Relaxed structures: Te

In pure Te, a fraction x of the Te atoms was replaced by Se. Every composition used one cell of 4 atoms, and the atoms and the lattice relaxed.

TeSe (P4/mmm), relaxed in PBEsol (VASP):
{"group": "P4/mmm", "cell": {"a": 4.057, "c": 3.259}, "sites": [["Se", "1b", 0, 0, 0.5], ["Te", "1d", 0.5, 0.5, 0.5]]}
